Relaxed structures: K2NaSbO4

In K2NaSbO4, every Na atom was replaced by Ag or Cs. Each began in the structure of K2NaSbO4, and the atoms and the lattice relaxed within its symmetry.

K2NaSbO4 (I-4), relaxed in PBEsol+D3 (GPAW):
{"group": "I-4", "cell": {"a": 6.167, "c": 7.415}, "sites": [["K", "2a", 0, 0, 0], ["K", "2d", 0, 0.5, 0.75], ["Na", "2b", 0, 0, 0.5], ["O", "8g", 0.1604, 0.7007, 0.3878], ["Sb", "2c", 0, 0.5, 0.25]]}

K2NaSbO4 (I-4), relaxed in LDA (SIESTA):
{"group": "I-4", "cell": {"a": 6.134, "c": 7.116}, "sites": [["K", "2a", 0, 0, 0], ["K", "2d", 0, 0.5, 0.75], ["Na", "2b", 0, 0, 0.5], ["O", "8g", 0.1647, 0.7033, 0.396], ["Sb", "2c", 0, 0.5, 0.25]]}

K2AgSbO4 (I-4), relaxed in PBEsol (our DFT code):
{"group": "I-4", "cell": {"a": 6.301, "c": 7.252}, "sites": [["Ag", "2b", 0, 0, 0.5], ["K", "2a", 0, 0, 0], ["K", "2d", 0, 0.5, 0.75], ["O", "8g", 0.1573, 0.6928, 0.3985], ["Sb", "2c", 0, 0.5, 0.25]]}

K2AgSbO4 (I-4), relaxed in PBEsol+D3 (GPAW):
{"group": "I-4", "cell": {"a": 6.272, "c": 7.135}, "sites": [["Ag", "2b", 0, 0, 0.5], ["K", "2a", 0, 0, 0], ["K", "2d", 0, 0.5, 0.75], ["O", "8g", 0.1585, 0.6932, 0.3984], ["Sb", "2c", 0, 0.5, 0.25]]}

K2AgSbO4 (I-4), relaxed in r2SCAN+D3(BJ) (our DFT code):
{"group": "I-4", "cell": {"a": 6.318, "c": 7.135}, "sites": [["Ag", "2b", 0, 0, 0.5], ["K", "2a", 0, 0, 0], ["K", "2d", 0, 0.5, 0.75], ["O", "8g", 0.1579, 0.6901, 0.3989], ["Sb", "2c", 0, 0.5, 0.25]]}

K2CsSbO4 (I-4), unstable to distortion according to a learned potential, relaxed in PBEsol (our DFT code):
{"group": "I-4", "cell": {"a": 7.026, "c": 7.188}, "sites": [["Cs", "2b", 0, 0, 0.5], ["K", "2a", 0, 0, 0], ["K", "2d", 0, 0.5, 0.75], ["O", "8g", 0.1358, 0.33, 0.0935], ["Sb", "2c", 0, 0.5, 0.25]]}

K2CsSbO4 (I-4), unstable to distortion according to a learned potential, relaxed in PBEsol+D3 (GPAW):
{"group": "I-4", "cell": {"a": 6.973, "c": 7.099}, "sites": [["Cs", "2b", 0, 0, 0.5], ["K", "2a", 0, 0, 0], ["K", "2d", 0, 0.5, 0.75], ["O", "8g", 0.1365, 0.328, 0.0946], ["Sb", "2c", 0, 0.5, 0.25]]}

K2CsSbO4 (I-4), unstable to distortion according to a learned potential, relaxed in r2SCAN+D3(BJ) (our DFT code):
{"group": "I-4", "cell": {"a": 7.034, "c": 7.119}, "sites": [["Cs", "2b", 0, 0, 0.5], ["K", "2a", 0, 0, 0], ["K", "2d", 0, 0.5, 0.75], ["O", "8g", 0.1337, 0.3294, 0.0938], ["Sb", "2c", 0, 0.5, 0.25]]}

K2CsSbO4 (I-4), unstable to distortion according to a learned potential, relaxed in LDA (SIESTA):
{"group": "I-4", "cell": {"a": 6.899, "c": 6.896}, "sites": [["Cs", "2b", 0, 0, 0.5], ["K", "2a", 0, 0, 0], ["K", "2d", 0, 0.5, 0.75], ["O", "8g", 0.1404, 0.326, 0.086], ["Sb", "2c", 0, 0.5, 0.25]]}

K2AgSbO4 (I-4), held on the lattice of K2NaSbO4, relaxed in r2SCAN (our DFT code):
{"group": "I-4", "cell": {"a": 6.174, "c": 7.604}, "sites": [["Ag", "2b", 0, 0, 0.5], ["K", "2a", 0, 0, 0], ["K", "2d", 0, 0.5, 0.75], ["O", "8g", 0.1644, 0.6956, 0.3862], ["Sb", "2c", 0, 0.5, 0.25]]}

K2AgSbO4 (I-4), held on the lattice of K2NaSbO4, relaxed in PBEsol (our DFT code):
{"group": "I-4", "cell": {"a": 6.105, "c": 7.856}, "sites": [["Ag", "2b", 0, 0, 0.5], ["K", "2a", 0, 0, 0], ["K", "2d", 0, 0.5, 0.75], ["O", "8g", 0.1667, 0.7009, 0.3816], ["Sb", "2c", 0, 0.5, 0.25]]}

K2AgSbO4 (I-4), held on the lattice of K2NaSbO4, relaxed in PBEsol+D3 (GPAW):
{"group": "I-4", "cell": {"a": 6.167, "c": 7.413}, "sites": [["Ag", "2b", 0, 0, 0.5], ["K", "2a", 0, 0, 0], ["K", "2d", 0, 0.5, 0.75], ["O", "8g", 0.1633, 0.6967, 0.3905], ["Sb", "2c", 0, 0.5, 0.25]]}

K2AgSbO4 (I-4), held on the lattice of K2NaSbO4, relaxed in r2SCAN+D3(BJ) (our DFT code):
{"group": "I-4", "cell": {"a": 6.167, "c": 7.424}, "sites": [["Ag", "2b", 0, 0, 0.5], ["K", "2a", 0, 0, 0], ["K", "2d", 0, 0.5, 0.75], ["O", "8g", 0.1649, 0.6952, 0.3892], ["Sb", "2c", 0, 0.5, 0.25]]}
